Relaxed structures: Ta2NbCN2

Films of Ta2NbCN2 with (010) faces were cut to different thicknesses. Each has the bulk's composition, and bare surfaces. Indices refer to the conventional cell of the ordered crystal (Amm2). On the hexagonal axes of the simpler crystal in which C and N aren't told apart, (010) is of the type {10-10}. The in-plane lattice was held at the bulk's, and all atoms relaxed.

The (010) surface of Ta2NbCN2 (Amm2), 4.6 Å film, relaxed in LDA (VASP):
6
Lattice="2.8894 0 0 0 5.1549 0 0 0 16.585" pbc="T T F"
N 0 3.657 6.552
Ta 1.445 4.992 6.918
C 0 0.628 8.292
Nb 0 2.692 8.292
Ta 1.445 4.992 9.667
N 0 3.657 10.033

The (010) surface of Ta2NbCN2 (Amm2), 9.1 Å film, relaxed in LDA (VASP):
12
Lattice="2.8894 0 0 0 5.1549 0 0 0 21.1401" pbc="T T F"
N 0 3.629 6.511
Ta 1.445 4.911 6.913
C 0 0.582 8.267
Nb 0 2.657 8.296
Ta 1.445 0.053 9.819
N 0 3.633 10.088
N 0 1.056 11.052
Ta 1.445 2.63 11.321
Nb 0 0.08 12.844
C 0 3.159 12.873
Ta 1.445 2.333 14.227
N 0 1.052 14.629

The (010) surface of Ta2NbCN2 (Amm2), 13.7 Å film, relaxed in LDA (VASP):
18
Lattice="2.8894 0 0 0 5.1549 0 0 0 25.6951" pbc="T T F"
N 0 3.615 6.509
Ta 1.445 4.892 6.919
C 0 0.564 8.269
Nb 0 2.645 8.297
Ta 1.445 0.035 9.817
N 0 3.61 10.084
N 0 1.04 11.055
Ta 1.445 2.607 11.332
Nb 0 0.065 12.848
C 0 3.158 12.848
Ta 1.445 2.607 14.364
N 0 1.04 14.641
N 0 3.61 15.611
Ta 1.445 0.035 15.878
C 0 0.564 17.426
Nb 0 2.645 17.399
Ta 1.445 4.892 18.776
N 0 3.615 19.187

The (010) surface of Ta2NbCN2 (Amm2), 18.2 Å film, relaxed in LDA (VASP):
24
Lattice="2.8894 0 0 0 5.1549 0 0 0 30.2502" pbc="T T F"
N 0 3.61 6.505
Ta 1.445 4.883 6.917
C 0 0.559 8.27
Nb 0 2.64 8.298
Ta 1.445 0.027 9.818
N 0 3.602 10.086
N 0 1.035 11.053
Ta 1.445 2.6 11.335
Nb 0 0.055 12.846
C 0 3.146 12.851
Ta 1.445 2.596 14.366
N 0 1.021 14.636
N 0 3.599 15.614
Ta 1.445 0.019 15.884
C 0 0.568 17.4
Nb 0 2.633 17.404
Ta 1.445 0.022 18.915
N 0 3.612 19.197
N 0 1.024 20.164
Ta 1.445 2.605 20.432
Nb 0 0.063 21.952
C 0 3.136 21.98
Ta 1.445 2.306 23.333
N 0 1.032 23.745
